Computed properties of Ba2Lu2O5 (P4/mmm)

This crystal was modelled from Ba2In2O5 (P4/mmm) by replacing In by Lu.

How was it computed?
r2SCAN: meta-GGA DFT (our DFT code), gave the structure
HSE06: hybrid DFT (our DFT code), at the r2SCAN geometry
PBEsol: plane-wave DFT (our DFT code), relaxed for itself
LC-ωPBE+SOC: hybrid DFT (our DFT code), at the r2SCAN geometry

Computing times, on virtual CPUs of a shared AMD EPYC server
Method | k-points | One run
r2SCAN (our DFT code) | 7×7×3 | 32 s on 1 CPU
r2SCAN (VASP) | 7×7×3 | not given
PBEsol (our DFT code) | 7×7×3 | 18 s on 1 CPU
SCAN+rVV10 (VASP) | 7×7×3 | not given
mBJ (VASP) | 7×7×3 | not given
HSE06 (our DFT code) | 4×4×2 | 46 s on 1 CPU
LC-ωPBE+SOC (our DFT code) | 4×4×2 | 12 min on 2 CPUs
One run is the wall time to compute the 9-atom cell from scratch, at fixed geometry with those k-points, plus any analysis of its bands, orbitals and charges, which differs between methods.

LC-ωPBE is a long-range-corrected hybrid that was made for molecules, and leaves out a solid's screening. LC-ωPBE typically makes a semiconductor's gap 4.5 eV too wide.

Where are the atoms?
The crystal is tetragonal (P4/mmm). Its primitive cell in POSCAR format:
Ba2Lu2O5
1.0
4.3069 0 0
0 4.3069 0
0 0 8.3312
O Lu Ba
5 2 2
Direct
0.5 0.5 0
0 0.5 0.2869
0 0.5 0.7131
0.5 0 0.2869
0.5 0 0.7131
0.5 0.5 0.2465
0.5 0.5 0.7535
0 0 0
0 0 0.5

Lu has 5 O at 2.05 to 2.18 Å.

What is known of its stability?
At 0 K, PBEsol finds it unstable, with imaginary vibration at the zone centre (down to 34i cm⁻¹).

What does the calculation predict?
Property | Method and value
Band gap (eV) | r2SCAN gives 2.36, HSE06 gives 3.43, PBEsol gives 2.00, LC-ωPBE+SOC gives 8.60
Formation energy (eV/atom) | r2SCAN gives −3.344, PBEsol gives −3.129
Volume per atom (Å³) | r2SCAN gives 17.17, PBEsol gives 16.81
Bulk modulus (GPa) | PBEsol gives 105
Harmonic-mean electron mass (m_e) | r2SCAN gives 0.685, PBEsol gives 0.662
Harmonic-mean hole mass (m_e) | PBEsol gives 1.53
Mean electronic permittivity | PBEsol gives 4.44

In r2SCAN the valence edge is mainly O p; the conduction edge is mainly Lu d and Ba d. mBJ in the program VASP disagrees on the harmonic-mean hole mass, giving 2.06 m_e.